Relaxed structures: LiNbCl6

In LiNbCl6, one Nb atom in 4 was replaced by Ta or W. All runs used one cell of 32 atoms, in which the atoms and the lattice relaxed.

LiNbCl6 (R-3), relaxed in r2SCAN (VASP):
{"group": "R-3", "cell": {"a": 6.232, "c": 16.963}, "sites": [["Cl", "18f", 0.0071, 0.6933, 0.0802], ["Li", "3b", 0, 0, 0.5], ["Nb", "3a", 0, 0, 0]]}

Ta substituting for Nb in LiNbCl6 (R-3), 1 in 4, relaxed in r2SCAN (VASP):
{"group": "R-3", "cell": {"a": 12.468, "c": 16.965}, "sites": [["Cl", "18f", 0.0028, 0.8466, 0.92], ["Cl", "18f", 0.0039, 0.3471, 0.9195], ["Cl", "18f", 0.0094, 0.8294, 0.2534], ["Cl", "18f", 0.0133, 0.1764, 0.4135], ["Li", "3b", 0, 0, 0.5], ["Li", "9d", 0, 0.5, 0.5], ["Nb", "9e", 0, 0.5, 0], ["Ta", "3a", 0, 0, 0]]}

Ta substituting for Nb in LiNbCl6 (R-3), 1 in 4, relaxed in PBEsol (VASP):
{"group": "R-3", "cell": {"a": 12.391, "c": 16.78}, "sites": [["Cl", "18f", 0.002, 0.8458, 0.9195], ["Cl", "18f", 0.0034, 0.3467, 0.919], ["Cl", "18f", 0.0092, 0.8298, 0.2531], ["Cl", "18f", 0.0127, 0.1764, 0.4139], ["Li", "3b", 0, 0, 0.5], ["Li", "9d", 0, 0.5, 0.5], ["Nb", "9e", 0, 0.5, 0], ["Ta", "3a", 0, 0, 0]]}

W substituting for Nb in LiNbCl6 (R-3), 1 in 4, spin-polarized, relaxed in r2SCAN (VASP):
{"group": "R-3", "cell": {"a": 12.433, "c": 16.929}, "sites": [["Cl", "18f", 0.0007, 0.847, 0.9206], ["Cl", "18f", 0.0039, 0.3466, 0.9193], ["Cl", "18f", 0.0088, 0.8293, 0.2533], ["Cl", "18f", 0.0127, 0.1762, 0.4136], ["Li", "3b", 0, 0, 0.5], ["Li", "9d", 0, 0.5, 0.5], ["Nb", "9e", 0, 0.5, 0], ["W", "3a", 0, 0, 0]]}

W substituting for Nb in LiNbCl6 (R-3), 1 in 4, spin-polarized, relaxed in PBEsol (VASP):
{"group": "R-3", "cell": {"a": 12.34, "c": 16.73}, "sites": [["Cl", "18f", 0.0015, 0.1544, 0.0798], ["Cl", "18f", 0.0033, 0.3457, 0.9188], ["Cl", "18f", 0.0085, 0.8298, 0.2528], ["Cl", "18f", 0.0118, 0.1761, 0.414], ["Li", "3b", 0, 0, 0.5], ["Li", "9d", 0, 0.5, 0.5], ["Nb", "9e", 0, 0.5, 0], ["W", "3a", 0, 0, 0]]}
